Relaxed structures: CaPt4Ag

In CaPt4Ag, one Ag atom in 8 was replaced by Cd or In. All runs used one cell of 48 atoms, in which the atoms and the lattice relaxed.

CaPt4Ag (F-43m), relaxed in r2SCAN+SOC:
{"group": "F-43m", "cell": {"a": 7.529}, "sites": [["Ag", "4d", 0.25, 0.25, 0.75], ["Ca", "4a", 0, 0, 0], ["Pt", "16e", 0.1248, 0.1248, 0.3752]]}

Cd substituting for Ag in CaPt4Ag (F-43m), 1 in 8, relaxed in r2SCAN:
{"group": "F-43m", "cell": {"a": 15.083}, "sites": [["Ag", "4c", 0.25, 0.25, 0.25], ["Ag", "24f", 0, 0, 0.2487], ["Ca", "16e", 0.1233, 0.1233, 0.6233], ["Ca", "16e", 0.1251, 0.1251, 0.1251], ["Cd", "4d", 0.25, 0.25, 0.75], ["Pt", "16e", 0.0625, 0.0625, 0.9375], ["Pt", "16e", 0.0627, 0.0627, 0.4373], ["Pt", "48h", 0.0629, 0.1875, 0.3125], ["Pt", "48h", 0.0635, 0.1879, 0.8121]]}

Cd substituting for Ag in CaPt4Ag (F-43m), 1 in 8, relaxed in PBEsol:
{"group": "F-43m", "cell": {"a": 14.98}, "sites": [["Ag", "4c", 0.25, 0.25, 0.25], ["Ag", "24f", 0, 0, 0.249], ["Ca", "16e", 0.1234, 0.1234, 0.6234], ["Ca", "16e", 0.1251, 0.1251, 0.1251], ["Cd", "4d", 0.25, 0.25, 0.75], ["Pt", "16e", 0.0625, 0.0625, 0.9375], ["Pt", "16e", 0.0627, 0.0627, 0.4373], ["Pt", "48h", 0.0629, 0.1875, 0.3125], ["Pt", "48h", 0.0632, 0.1877, 0.8123]]}

Cd substituting for Ag in CaPt4Ag (F-43m), 1 in 8, relaxed in r2SCAN+SOC:
{"group": "F-43m", "cell": {"a": 15.066}, "sites": [["Ag", "4c", 0.25, 0.25, 0.25], ["Ag", "24f", 0, 0, 0.2489], ["Ca", "16e", 0.1233, 0.1233, 0.6233], ["Ca", "16e", 0.1251, 0.1251, 0.1251], ["Cd", "4d", 0.25, 0.25, 0.75], ["Pt", "16e", 0.0626, 0.0626, 0.9374], ["Pt", "16e", 0.0627, 0.0627, 0.4373], ["Pt", "48h", 0.0628, 0.1875, 0.3125], ["Pt", "48h", 0.0633, 0.1878, 0.8122]]}

In substituting for Ag in CaPt4Ag (F-43m), 1 in 8, relaxed in r2SCAN:
{"group": "F-43m", "cell": {"a": 15.089}, "sites": [["Ag", "4c", 0.25, 0.25, 0.25], ["Ag", "24f", 0, 0, 0.249], ["Ca", "16e", 0.1227, 0.1227, 0.6227], ["Ca", "16e", 0.125, 0.125, 0.125], ["In", "4d", 0.25, 0.25, 0.75], ["Pt", "16e", 0.0624, 0.0624, 0.9376], ["Pt", "16e", 0.0627, 0.0627, 0.4373], ["Pt", "48h", 0.0631, 0.1876, 0.3124], ["Pt", "48h", 0.0633, 0.1878, 0.8122]]}

In substituting for Ag in CaPt4Ag (F-43m), 1 in 8, relaxed in PBEsol:
{"group": "F-43m", "cell": {"a": 14.986}, "sites": [["Ag", "4c", 0.25, 0.25, 0.25], ["Ag", "24f", 0, 0, 0.2491], ["Ca", "16e", 0.1228, 0.1228, 0.6228], ["Ca", "16e", 0.1249, 0.1249, 0.1249], ["In", "4d", 0.25, 0.25, 0.75], ["Pt", "16e", 0.0624, 0.0624, 0.9376], ["Pt", "16e", 0.0627, 0.0627, 0.4373], ["Pt", "48h", 0.0631, 0.1875, 0.3125], ["Pt", "48h", 0.0631, 0.1876, 0.8124]]}

In substituting for Ag in CaPt4Ag (F-43m), 1 in 8, relaxed in r2SCAN+SOC:
{"group": "F-43m", "cell": {"a": 15.072}, "sites": [["Ag", "4c", 0.25, 0.25, 0.25], ["Ag", "24f", 0, 0, 0.2488], ["Ca", "16e", 0.1227, 0.1227, 0.6227], ["Ca", "16e", 0.1249, 0.1249, 0.1249], ["In", "4d", 0.25, 0.25, 0.75], ["Pt", "16e", 0.0624, 0.0624, 0.9376], ["Pt", "16e", 0.0627, 0.0627, 0.4373], ["Pt", "48h", 0.063, 0.1875, 0.3125], ["Pt", "48h", 0.0633, 0.1877, 0.8123]]}
